Orthorhombic Na2MgMnF7 from first principles

The starting structure is that of Na2NiCrF7 (Imma), with Cr replaced by Mn, and Ni replaced by Mg.

VASP relaxed the atoms and the lattice in PBE+U, with PBE PAW potentials (F, Na_pv, Mg, Mn_pv), a 520 eV cutoff, Gaussian smearing of 0.05 eV, U = 3.9 eV on Mn d and 4×4×4 k-points along the computed cell's own vectors. r2SCAN was run once at that geometry, with no U, from the same starting spins. The spins are collinear and spin–orbit coupling is left out, so no moment has an orbital part. An atom's moment is the part within a sphere round it, so the atoms' moments needn't add up to the cell's. In a test, such moments on V to Ni lay typically 0.2 to 0.4 μB from measured ordered moments. In a test, a search of spin orders like the one below ended with antiparallel spins for three in four known antiferromagnets, and with parallel ones for seven in eight ferromagnets.

Computing times, on virtual CPUs of a shared server
Method | k-points | Work | Runs | Total CPU time
PBE+U (VASP) | 4×4×4 | 1 cell of 22 atoms, relaxed | 3 | 83 min
r2SCAN (VASP) | 4×4×4 | 1 cell of 22 atoms, fixed geometry | 1 | 67 min
A total includes any relaxation, mostly from another method's geometry, and further runs for band edges, spin states, other properties or references, whose cells and meshes can differ.

The PBE+U formation energy is against the pure elements, each relaxed by the same method but with no U on Mn. It includes the fitted corrections of Wang et al. (2021) that the Materials Project uses: −0.462 eV for each F and −1.668 eV for each Mn. In a test on known compounds, such values lay typically 0.05 eV per atom from measured enthalpies, and over 0.18 in one case of ten. It doesn't show whether the crystal is stable against other compounds.

The crystal is orthorhombic (Imma). Its 22-atom cell in fractional coordinates:
a, b, c = 7.38, 7.38, 7.38 Å; α, β, γ = 121.71°, 90.94°, 117.26°
F 0.8385 0.7399 0.0986
F 0.5926 0.8426 0.75
F 0.4544 0.7624 0.0786
F 0.5456 0.2376 0.9214
F 0.1838 0.3757 0.4214
F 0.8162 0.6243 0.5786
F 0.1413 0.7399 0.4014
F 0.1615 0.2601 0.9014
F 0.4074 0.1574 0.25
F 0.1838 0.7624 0.808
F 0.8162 0.2376 0.192
F 0.4544 0.3757 0.692
F 0.8587 0.2601 0.5986
F 0.5456 0.6243 0.308
Na 0.5 0 0.5
Na 0 0 0
Na 0 0 0.5
Na 0 0.5 0
Mg 0.5 0.5 0.5
Mg 0.5 0 0
Mn 0 0.5 0.5
Mn 0.5 0.5 0

Spin moments in μB, in the same order of atoms:
PBE+U: 0.05 0.00 0.00 0.00 0.00 0.00 0.05 0.05 0.00 0.00 0.00 0.00 0.05 0.00 0.00 0.00 0.00 0.00 0.00 0.00 3.81 3.81
r2SCAN: 0.07 0.00 0.01 0.01 0.01 0.01 0.07 0.07 0.00 0.01 0.01 0.01 0.07 0.01 0.00 0.00 0.00 0.00 0.00 0.00 3.74 3.74

Net spin moment of the 22-atom cell: PBE+U gives 8.00 μB, r2SCAN gives 8.00 μB
Formation energy: PBE+U gives −3.179 eV/atom
Volume: PBE+U gives 12.99 Å³ per atom

In PBE+U the state given has parallel spins, and a gap at the computed k-points. Its spins started with sizes of 5 μB on Mn. The crystal was first relaxed from a start with parallel spins, and one other pattern of signs was then tried at that geometry. The first state is the one given. The other had antiparallel spins that cancel, and lay within 1 meV per atom of Mn of it, above or below. So small a difference leaves the true order open. The relaxation kept the symmetry of the atoms and their starting spins. Any distortions of under 0.02 Å were then averaged out.